Monoclinic Rb2Cs2Se3S3 from first principles

Rb2Cs2Se3S3 was modelled from Rb2K2Se3S3 (Cm; itself made from Rb2S3 by substitution) by replacing K by Cs.

Method
PBE: plane-wave DFT (GPAW), gave the structure
HSE06+D3(BJ): hybrid DFT (VASP), at the PBE geometry
PET-MAD-S 1.6: machine-learned potential, relaxed for itself
SCAN: meta-GGA DFT (GPAW), at the PBE geometry

Computing times, on virtual CPUs of a shared server
Method | k-points | One run
PBE (GPAW) | 4×4×3 | 2.4 min on 2 CPUs
SCAN (GPAW) | 4×4×3 | 5.1 min on 4 CPUs
HSE06+D3(BJ) (VASP) | 2×2×2 | not given
PET-MAD-S 1.6 | n/a | under 1 s on 1 CPU
One run is the wall time to compute the 10-atom cell from scratch, at fixed geometry with those k-points, plus any analysis of its bands, orbitals and charges, which differs between methods.

The formation energy's elemental references include the S8 molecule.

Structure
The crystal is monoclinic, Cm (No. 8), with a = 10.980 Å, b = 7.964 Å, c = 8.310 Å, β = 90.1°. Its sites are S 4b (0.3372, 0.286, 0.154), 2a (0.7977, 0, 0.015); Cs 2a (0.4228, 0, 0.822), 2a (0.5692, 0, 0.306); Se 4b (0.1628, 0.236, 0.655), 2a (0.2105, 0, 0.488); Rb 2a (0.8988, 0, 0.526), 2a (0.1011, 0, 0.040).

Properties
Property | Method and value
Band gap (eV) | PBE gives 0.99, HSE06+D3(BJ) gives 1.98, SCAN gives 1.25
Formation energy (eV/atom) | PBE gives −0.824, PET-MAD-S 1.6 gives −1.000
Volume per atom (Å³) | PBE gives 36.34, PET-MAD-S 1.6 gives 34.55
Bulk modulus (GPa) | PBE gives 11, PET-MAD-S 1.6 gives 15
Harmonic-mean electron mass (m_e) | PBE gives 0.656
Shear modulus (GPa) | PBE gives 6, PET-MAD-S 1.6 gives 9

In PBE the gap is indirect; the valence edge is mainly S p and Se p.

Stability
At 0 K, PBE finds no imaginary vibration at the zone centre.